Relaxed structures: Y2HfP3

Films of Y2HfP3 were cut with (001), (100) or (110) faces. Each has the bulk's composition, and bare surfaces. Indices refer to the conventional cell of the ordered crystal (I4/mmm). On the cubic axes of the simpler crystal in which Y and Hf aren't told apart, (001) is of the type {100}, (100) is of the type {110} and (110) is of the type {100}. The in-plane lattice was held at the bulk's, and all atoms relaxed.

Y2HfP3 (I4/mmm), relaxed in PBEsol:
{"group": "I4/mmm", "cell": {"a": 3.858, "c": 16.289}, "sites": [["Hf", "2a", 0, 0, 0], ["P", "2b", 0, 0, 0.5], ["P", "4e", 0, 0, 0.1607], ["Y", "4e", 0, 0, 0.3331]]}

The (001) surface of Y2HfP3 (I4/mmm), 16.3 Å film, relaxed in r2SCAN:
12
Lattice="3.9053 0 0 0 3.9053 0 0 0 26.5833" pbc="T T F"
Y 0 0 6.527
P 1.953 1.953 6.466
P 0 0 9.188
Hf 1.953 1.953 9.178
P 1.953 1.953 11.806
Y 0 0 11.932
Y 1.953 1.953 14.651
P 0 0 14.777
Hf 0 0 17.405
P 1.953 1.953 17.395
P 0 0 20.117
Y 1.953 1.953 20.056

The (001) surface of Y2HfP3 (I4/mmm), 16.3 Å film, relaxed in PBEsol:
12
Lattice="3.8583 0 0 0 3.8583 0 0 0 26.5833" pbc="T T F"
P 1.929 1.929 6.54
Y 0 0 6.603
P 0 0 9.24
Hf 1.929 1.929 9.232
P 1.929 1.929 11.828
Y 0 0 11.954
Y 1.929 1.929 14.629
P 0 0 14.755
P 1.929 1.929 17.343
Hf 0 0 17.352
P 0 0 20.043
Y 1.929 1.929 19.98

The (100) surface of Y2HfP3 (I4/mmm), 11.6 Å film, relaxed in r2SCAN:
36
Lattice="16.4809 0 0 0 3.9053 0 0 0 22.6461" pbc="T T F"
P 5.752 1.953 6.355
P 10.729 1.953 6.355
P 0 1.953 6.474
Y 2.81 1.953 6.513
Y 13.671 1.953 6.513
Hf 8.24 1.953 7.03
Hf 0 0 8.303
P 2.678 0 8.308
P 13.803 0 8.308
Y 5.5 0 8.35
Y 10.981 0 8.35
P 8.24 0 8.655
P 0 1.953 10.244
Y 2.759 1.953 10.346
Y 13.722 1.953 10.346
P 5.587 1.953 10.37
P 10.894 1.953 10.37
Hf 8.24 1.953 10.517
Hf 0 0 12.129
P 2.654 0 12.276
Y 5.481 0 12.3
Y 10.999 0 12.3
P 13.827 0 12.276
P 8.24 0 12.402
P 0 1.953 13.991
Y 2.741 1.953 14.296
P 5.562 1.953 14.338
Hf 8.24 1.953 14.344
P 10.918 1.953 14.338
Y 13.74 1.953 14.296
Hf 0 0 15.616
Y 5.43 0 16.133
Y 11.051 0 16.133
P 8.24 0 16.173
P 2.489 0 16.291
P 13.992 0 16.291

The (100) surface of Y2HfP3 (I4/mmm), 11.6 Å film, relaxed in PBEsol:
36
Lattice="16.2894 0 0 0 3.8583 0 0 0 22.6461" pbc="T T F"
P 5.675 1.929 6.396
P 10.615 1.929 6.396
P 0 1.929 6.52
Y 2.769 1.929 6.564
Y 13.521 1.929 6.564
Hf 8.145 1.929 7.07
Hf 0 0 8.362
P 2.649 0 8.355
Y 5.428 0 8.391
Y 10.861 0 8.391
P 13.641 0 8.355
P 8.145 0 8.696
P 0 1.929 10.253
Y 2.728 1.929 10.357
P 5.517 1.929 10.373
P 10.772 1.929 10.373
Y 13.561 1.929 10.357
Hf 8.145 1.929 10.534
Hf 0 0 12.112
P 2.627 0 12.273
Y 5.417 0 12.289
Y 10.873 0 12.289
P 13.662 0 12.273
P 8.145 0 12.394
P 0 1.929 13.95
Y 2.717 1.929 14.255
P 5.496 1.929 14.291
Hf 8.145 1.929 14.284
P 10.793 1.929 14.291
Y 13.573 1.929 14.255
Hf 0 0 15.576
Y 5.376 0 16.082
P 8.145 0 16.126
Y 10.914 0 16.082
P 2.47 0 16.25
P 13.819 0 16.25

The (110) surface of Y2HfP3 (I4/mmm), 13.6 Å film, relaxed in r2SCAN:
30
Lattice="8.6909 -0.001 0 -1.7543 5.237 0 0 0 23.9133" pbc="T T F"
P 5.353 1.793 6.278
P 1.584 3.443 6.278
Y 2.599 0.871 6.469
Y 4.338 4.365 6.469
P 0 0 6.587
Hf -0.877 2.618 6.798
P 2.519 0.844 9.175
Y 5.188 1.738 9.196
Y 1.749 3.498 9.196
P 4.417 4.392 9.175
Hf 0 0 9.267
P -0.877 2.618 9.296
P 0 0 11.957
Y 2.624 0.879 11.957
P 5.298 1.775 11.957
Hf -0.877 2.618 11.957
P 1.639 3.461 11.957
Y 4.312 4.357 11.957
Hf 0 0 14.647
P -0.877 2.618 14.618
P 2.519 0.844 14.738
Y 5.188 1.738 14.718
Y 1.749 3.498 14.718
P 4.417 4.392 14.738
Hf -0.877 2.618 17.116
P 0 0 17.326
Y 2.599 0.871 17.444
Y 4.338 4.365 17.444
P 5.353 1.793 17.636
P 1.584 3.443 17.636

The (110) surface of Y2HfP3 (I4/mmm), 13.6 Å film, relaxed in PBEsol:
30
Lattice="8.5895 0.0001 0 -1.7332 5.1739 0 0 0 23.9133" pbc="T T F"
P 5.279 1.769 6.342
P 1.577 3.405 6.342
Y 2.572 0.862 6.535
Y 4.284 4.312 6.535
P 0 0 6.636
Hf -0.867 2.587 6.845
P 2.494 0.835 9.21
Y 5.125 1.717 9.229
Y 1.731 3.457 9.229
P 4.362 4.339 9.21
Hf 0 0 9.309
P -0.867 2.587 9.328
P 0 0 11.957
Y 2.594 0.869 11.957
P 5.232 1.753 11.957
Hf -0.867 2.587 11.957
P 1.625 3.421 11.957
Y 4.263 4.305 11.957
Hf 0 0 14.605
P -0.867 2.587 14.586
P 2.494 0.835 14.703
Y 5.125 1.717 14.685
Y 1.731 3.457 14.685
P 4.362 4.339 14.703
Hf -0.867 2.587 17.068
P 0 0 17.278
Y 2.572 0.862 17.378
Y 4.284 4.312 17.378
P 5.279 1.769 17.572
P 1.577 3.405 17.572
